Computed properties of OsRuFe6C8 (R3)

This crystal was modelled from RuFe3Si4 (R3; itself made from FeSi by substitution) by replacing Si by C, then replacing 50% of the Ru by Os in an ordered pattern.

The geometry is from LDA (Quantum ESPRESSO, 40 Ry cutoff) under symmetry constraints. Values from the machine-learned potential PET-OMat-S follow a separate relaxation.

Computing times, on virtual CPUs of a shared server
Method | k-points | One run
LDA (Quantum ESPRESSO) | 6×6×6 | 3.7 min on 8 CPUs
r2SCAN (Quantum ESPRESSO) | 6×6×6 | 13 min on 16 CPUs
PET-OMat-S | n/a | under 1 s on 1 CPU
One run is the wall time to compute the 16-atom cell from scratch, at fixed geometry with those k-points, plus any analysis of its bands, orbitals and charges, which differs between methods.

The properties listed below are for a state with no moment on Fe. Spin-orbit coupling is left out of the properties listed below, though the crystal holds Os. The formation energy's elemental references include diamond-cubic C.

The crystal is trigonal, R3 (No. 146, hexagonal axes), with a = 5.845 Å, c = 13.921 Å. Its sites are C 9b (0.0566, 0.5816, 0.1129), 9b (0.3905, 0.2477, 0.2790), 3a (0, 0, 0.6528), 3a (0, 0, 0.1521); Fe 9b (0.0684, 0.2791, 0.0718), 9b (0.0545, 0.4557, 0.2390); Os 3a (0, 0, 0.7940); Ru 3a (0, 0, 0.2929).

Property | Method and value
Band gap (eV) | LDA gives 0.19
Formation energy (eV/atom) | LDA gives 0.466, PET-OMat-S gives 0.541
Volume per atom (Å³) | LDA gives 8.58, PET-OMat-S gives 8.93
Bulk modulus (GPa) | PET-OMat-S gives 205

At 0 K, PET-OMat-S finds no imaginary vibration at the zone centre. In LDA it is unstable against its elements.